Trigonal MgAl2As2 from first principles

The starting structure is that of MgIn2N2 (R-3m), with In replaced by Al and N replaced by As.

How was it computed?
The DFT code relaxed the cell in PBE, with the DFT code's soft PAW datasets, plane waves to 420 eV, Gaussian smearing of 0.1 eV. A copy was also relaxed with the machine-learned potential PET-MAD-S 1.6 and r2SCAN.

Computing times, on virtual CPUs of a shared Intel Xeon (Granite Rapids) server
Method | k-points | One run
PBE | 10×10×10 | 53 s on 1 CPU
r2SCAN | 10×10×10 | 96 s on 1 CPU
PET-MAD-S 1.6 | n/a | under 1 s on 1 CPU
One run is the wall time to compute the 5-atom cell from scratch, at fixed geometry with those k-points, plus any analysis of its bands, orbitals and charges, which differs between methods.

The density of states is a broadened average over interpolated bands, and can be 20% or more from the value at the Fermi level itself.

What does the calculation predict?
Formation energy (eV/atom): PBE gives −0.365, PET-MAD-S 1.6 gives −0.459, r2SCAN gives −0.481
Volume per atom (Å³): PBE gives 21.92, PET-MAD-S 1.6 gives 21.51, r2SCAN gives 21.41
Bulk modulus (GPa): PBE gives 60, PET-MAD-S 1.6 gives 66
Density of states at E_F (states/eV per atom): PBE gives 0.05
Shear modulus (GPa): PBE gives 34, PET-MAD-S 1.6 gives 34
Highest phonon at Γ (cm⁻¹): PBE gives 410, PET-MAD-S 1.6 gives 421

It has no band gap in PBE.

What is known of its stability?
At 0 K, PBE finds no imaginary vibration at the zone centre.

Where are the atoms?
The crystal is trigonal (R-3m). Its primitive cell in JSON:
{"lattice_angstrom": [[3.9056, 0.0, 0.0], [-1.9528, -3.3824, 0.0], [0.0, 2.2549, -8.2948]], "species": ["Mg", "Al", "Al", "As", "As"], "fractional": [[0.0, 0.0, 0.0], [0.5519, 0.1039, 0.6558], [0.4481, 0.8961, 0.3442], [0.7364, 0.4727, 0.2091], [0.2636, 0.5273, 0.7909]]}